Relaxed structures: HfZr2TiO8

In HfZr2TiO8, every O atom was replaced by S or Se. Each began in the structure of HfZr2TiO8, and the atoms and the lattice relaxed within its symmetry.

HfZr2TiO8 (P-4m2), unstable to distortion according to a learned potential, relaxed in PBE:
{"group": "P-4m2", "cell": {"a": 3.566, "c": 10.546}, "sites": [["Hf", "1d", 0, 0, 0.5], ["O", "2g", 0, 0.5, 0.1523], ["O", "2g", 0, 0.5, 0.4047], ["O", "2g", 0, 0.5, 0.6574], ["O", "2g", 0, 0.5, 0.9166], ["Ti", "1a", 0, 0, 0], ["Zr", "2f", 0.5, 0.5, 0.2464]]}
